Relaxed structures: Hf2Ti3N5

One point defect at a time was put into Hf2Ti3N5: N vacancy (next to 1 Hf and 5 Ti); N vacancy (next to 5 Hf and 1 Ti). The perfect cell has 50 atoms. Its lattice was held, and the atoms relaxed.

Hf2Ti3N5 (I4/mmm), relaxed in r2SCAN:
{"group": "I4/mmm", "cell": {"a": 3.095, "c": 21.835}, "sites": [["Hf", "4e", 0, 0, 0.1947], ["N", "2b", 0, 0, 0.5], ["N", "4e", 0, 0, 0.096], ["N", "4e", 0, 0, 0.3021], ["Ti", "2a", 0, 0, 0], ["Ti", "4e", 0, 0, 0.4066]]}

A neutral N vacancy (next to 1 Hf and 5 Ti) in Hf2Ti3N5 (I4/mmm), 50-atom cell, relaxed in r2SCAN:
{"group": "I4", "cell": {"a": 6.921, "c": 21.835}, "sites": [["Hf", "2a", 0, 0, 0.4058], ["Hf", "2a", 0, 0, 0.795], ["Hf", "8c", 0.0998, 0.7, 0.905], ["Hf", "8c", 0.1016, 0.6991, 0.294], ["N", "2a", 0, 0, 0.1001], ["N", "2a", 0, 0, 0.2994], ["N", "2a", 0, 0, 0.504], ["N", "2a", 0, 0, 0.9007], ["N", "8c", 0.1003, 0.7001, 0.0038], ["N", "8c", 0.1007, 0.6988, 0.7985], ["N", "8c", 0.1008, 0.6999, 0.402], ["N", "8c", 0.1015, 0.7, 0.1952], ["N", "8c", 0.1015, 0.7011, 0.601], ["Ti", "2a", 0, 0, 0.0064], ["Ti", "2a", 0, 0, 0.1938], ["Ti", "2a", 0, 0, 0.5959], ["Ti", "8c", 0.0975, 0.6995, 0.5074], ["Ti", "8c", 0.1005, 0.6971, 0.0998], ["Ti", "8c", 0.1053, 0.6875, 0.6942]]}

A neutral N vacancy (next to 1 Hf and 5 Ti) in Hf2Ti3N5 (I4/mmm), 50-atom cell, relaxed in PBEsol:
{"group": "I4", "cell": {"a": 6.88, "c": 21.676}, "sites": [["Hf", "2a", 0, 0, 0.4054], ["Hf", "2a", 0, 0, 0.7968], ["Hf", "8c", 0.0999, 0.6998, 0.9044], ["Hf", "8c", 0.1013, 0.6994, 0.2949], ["N", "2a", 0, 0, 0.0999], ["N", "2a", 0, 0, 0.2989], ["N", "2a", 0, 0, 0.5043], ["N", "2a", 0, 0, 0.9012], ["N", "8c", 0.1004, 0.6995, 0.7977], ["N", "8c", 0.1005, 0.6998, 0.0039], ["N", "8c", 0.1008, 0.6998, 0.4024], ["N", "8c", 0.1014, 0.7011, 0.6009], ["N", "8c", 0.1026, 0.6996, 0.1953], ["Ti", "2a", 0, 0, 0.0055], ["Ti", "2a", 0, 0, 0.1943], ["Ti", "2a", 0, 0, 0.5961], ["Ti", "8c", 0.0982, 0.6993, 0.5067], ["Ti", "8c", 0.101, 0.6973, 0.0998], ["Ti", "8c", 0.1072, 0.6854, 0.6945]]}

A neutral N vacancy (next to 5 Hf and 1 Ti) in Hf2Ti3N5 (I4/mmm), 50-atom cell, relaxed in r2SCAN:
{"group": "I4", "cell": {"a": 6.921, "c": 21.835}, "sites": [["Hf", "2a", 0, 0, 0.0058], ["Hf", "2a", 0, 0, 0.3943], ["Hf", "8c", 0.1011, 0.6991, 0.8954], ["Hf", "8c", 0.1013, 0.6985, 0.5044], ["N", "2a", 0, 0, 0.1045], ["N", "2a", 0, 0, 0.2961], ["N", "2a", 0, 0, 0.5023], ["N", "2a", 0, 0, 0.6994], ["N", "8c", 0.0979, 0.6992, 0.3974], ["N", "8c", 0.1005, 0.6998, 0.1999], ["N", "8c", 0.1007, 0.7004, 0.6038], ["N", "8c", 0.1014, 0.6981, 0.0035], ["N", "8c", 0.1028, 0.6993, 0.7959], ["Ti", "2a", 0, 0, 0.2005], ["Ti", "2a", 0, 0, 0.6067], ["Ti", "2a", 0, 0, 0.7907], ["Ti", "8c", 0.0981, 0.7002, 0.106], ["Ti", "8c", 0.0999, 0.6979, 0.7004], ["Ti", "8c", 0.1029, 0.6942, 0.294]]}

A neutral N vacancy (next to 5 Hf and 1 Ti) in Hf2Ti3N5 (I4/mmm), 50-atom cell, relaxed in PBEsol:
{"group": "I4", "cell": {"a": 6.88, "c": 21.676}, "sites": [["Hf", "2a", 0, 0, 0.0064], ["Hf", "2a", 0, 0, 0.395], ["Hf", "8c", 0.1008, 0.6987, 0.504], ["Hf", "8c", 0.1021, 0.6979, 0.8957], ["N", "2a", 0, 0, 0.1047], ["N", "2a", 0, 0, 0.2959], ["N", "2a", 0, 0, 0.5028], ["N", "2a", 0, 0, 0.6993], ["N", "8c", 0.0984, 0.6985, 0.3971], ["N", "8c", 0.1005, 0.6997, 0.1999], ["N", "8c", 0.1009, 0.7001, 0.604], ["N", "8c", 0.1011, 0.6991, 0.0034], ["N", "8c", 0.1024, 0.7003, 0.7959], ["Ti", "2a", 0, 0, 0.2003], ["Ti", "2a", 0, 0, 0.6061], ["Ti", "2a", 0, 0, 0.7906], ["Ti", "8c", 0.0987, 0.6995, 0.1055], ["Ti", "8c", 0.0998, 0.698, 0.7004], ["Ti", "8c", 0.1015, 0.695, 0.2945]]}
